Relaxed structures: BiI3

In BiI3, every I atom was replaced by Cl or Br. Each began in the structure of BiI3, and the atoms and the lattice relaxed within its symmetry.

BiCl3 (P-3), unstable to distortion according to a learned potential, relaxed in PBE+D3(BJ) (Quantum ESPRESSO):
{"group": "P-3", "cell": {"a": 6.942, "c": 19.319}, "sites": [["Bi", "2c", 0, 0, 0.346], ["Bi", "2d", "1/3", "2/3", 0], ["Bi", "2d", "1/3", "2/3", 0.6541], ["Cl", "6g", 0.0008, 0.6494, 0.0804], ["Cl", "6g", 0.0118, 0.6767, 0.5752], ["Cl", "6g", 0.0204, 0.3317, 0.7351]]}

BiBr3 (P-3), unstable to distortion according to a learned potential, relaxed in PBE+D3(BJ) (Quantum ESPRESSO):
{"group": "P-3", "cell": {"a": 7.126, "c": 20.545}, "sites": [["Bi", "2c", 0, 0, 0.3453], ["Bi", "2d", "1/3", "2/3", 0.6551], ["Bi", "2d", "1/3", "2/3", 0], ["Br", "6g", 0.0009, 0.6598, 0.0815], ["Br", "6g", 0.0037, 0.6689, 0.5743], ["Br", "6g", 0.0082, 0.3318, 0.7367]]}
